Relaxed structures: Fe2CoNi

Films of Fe2CoNi with (110) faces were cut to different thicknesses. Each has the bulk's composition, and bare surfaces. Indices refer to the conventional cell of the ordered crystal (Pmmm). On the tetragonal axes of the simpler crystal in which Co and Ni aren't told apart, (110) is of the type {101}. The in-plane lattice was held at the bulk's, and all atoms relaxed.

Fe2CoNi (Pmmm), spin-polarized, relaxed in PBE (VASP):
{"group": "Pmmm", "cell": {"a": 2.538, "b": 3.49, "c": 5.121}, "sites": [["Co", "1f", 0.5, 0.5, 0], ["Fe", "2q", 0, 0, 0.2487], ["Ni", "1h", 0.5, 0.5, 0.5]]}

The (110) surface of Fe2CoNi (Pmmm), 4.1 Å film, spin-polarized, relaxed in PBE (VASP):
8
Lattice="5.1208 0 0 0 4.3158 0 0 0 15.0534" pbc="T T F"
Fe 1.259 3.161 6.428
Fe 3.862 3.161 6.428
Ni 2.56 1.003 6.605
Co 0 1.003 6.65
Co 0 3.161 8.403
Ni 2.56 3.161 8.448
Fe 1.259 1.003 8.626
Fe 3.862 1.003 8.626

The (110) surface of Fe2CoNi (Pmmm), 6.2 Å film, spin-polarized, relaxed in PBE (VASP):
12
Lattice="5.1208 0 0 0 4.3158 0 0 0 17.1068" pbc="T T F"
Fe 1.251 3.348 6.447
Fe 3.87 3.348 6.447
Ni 2.56 1.18 6.532
Co 0 1.184 6.578
Fe 1.276 1.337 8.553
Fe 3.844 1.337 8.553
Co 0 3.495 8.553
Ni 2.56 3.495 8.553
Co 0 1.49 10.529
Ni 2.56 1.495 10.575
Fe 1.251 3.642 10.66
Fe 3.87 3.642 10.66

The (110) surface of Fe2CoNi (Pmmm), 8.2 Å film, spin-polarized, relaxed in PBE (VASP):
16
Lattice="5.1208 0 0 0 4.3158 0 0 0 19.1602" pbc="T T F"
Co 0 0.732 6.539
Fe 1.261 2.921 6.501
Fe 3.86 2.921 6.501
Ni 2.56 0.751 6.556
Co 0 3.464 8.52
Ni 2.56 3.473 8.535
Fe 1.268 1.326 8.573
Fe 3.853 1.326 8.573
Co 0 2.037 10.64
Ni 2.56 2.028 10.625
Fe 1.268 4.175 10.587
Fe 3.853 4.175 10.587
Ni 2.56 0.434 12.604
Co 0 0.453 12.621
Fe 1.261 2.58 12.66
Fe 3.86 2.58 12.66
